RbBaAs (P4/nmm)

RbBaAs was modelled from RbBaSb (P4/nmm) by replacing Sb by As.

r2SCAN: meta-GGA DFT (VASP), gave the structure
HSE06: hybrid DFT (VASP), at the r2SCAN geometry
PBEsol: plane-wave DFT (VASP), relaxed for itself

Computing times, on virtual CPUs of a shared Intel Xeon server
Method | k-points | One run
r2SCAN (VASP) | 4×4×3 | not given
PBEsol (VASP) | 4×4×3 | not given
SCAN (GPAW) | 4×4×3 | 1.9 min on 2 CPUs
MGGAC (VASP) | 4×4×3 | not given
HSE06 (VASP) | 3×3×2 | not given
DD-r2SCANH (VASP) | 3×3×2 | not given
One run is the wall time to compute the 6-atom cell from scratch, at fixed geometry with those k-points, plus any analysis of its bands, orbitals and charges, which differs between methods. One run of DD-r2SCANH (VASP) leaves out the run for its permittivity.

For the thermal conductivity, force constants were fitted to randomly displaced supercells, with k-meshes of their own, for the phonons' Boltzmann equation with three-phonon, four-phonon and isotope scattering. The crystal is perfect, ordered and at its 0 K volume, and conduction and scattering by electrons are left out. With r2SCAN or PBEsol, half of about 90 measured crystals came within a fifth and nine in ten within a factor of 2, not counting the softest and most anharmonic, for which no value is given. Heat that tunnels between modes is added, by Wigner's formula. Where no program gave Born charges under r2SCAN, PBEsol's were used, which in eleven tests changed a value by up to 4%. A learned potential lacks long-range dipole forces, and is typically 10 to 25% from DFT.

The crystal is tetragonal, P4/nmm (No. 129, origin choice 1), with a = 5.703 Å, c = 8.108 Å. Its sites are Rb 2a (0, 0, 0); As 2c (1/2, 0, 0.289); Ba 2b (0, 0, 1/2).

At 0 K, r2SCAN finds no imaginary vibration at the zone centre.

Property | Method and value
Band gap (eV) | r2SCAN gives 1.05, HSE06 gives 1.29, PBEsol gives 0.66
Formation energy (eV/atom) | r2SCAN gives −0.954, PBEsol gives −0.743
Volume per atom (Å³) | r2SCAN gives 43.95, PBEsol gives 42.25
Mean lattice thermal conductivity at 300 K (W/(m K)) | r2SCAN gives 1.45

In r2SCAN the gap is nearly direct; the valence edge is mainly As p; the conduction edge is mainly As s and Rb s. The hybrid DD-r2SCANH in the program VASP disagrees on the band gap, giving 1.73 eV.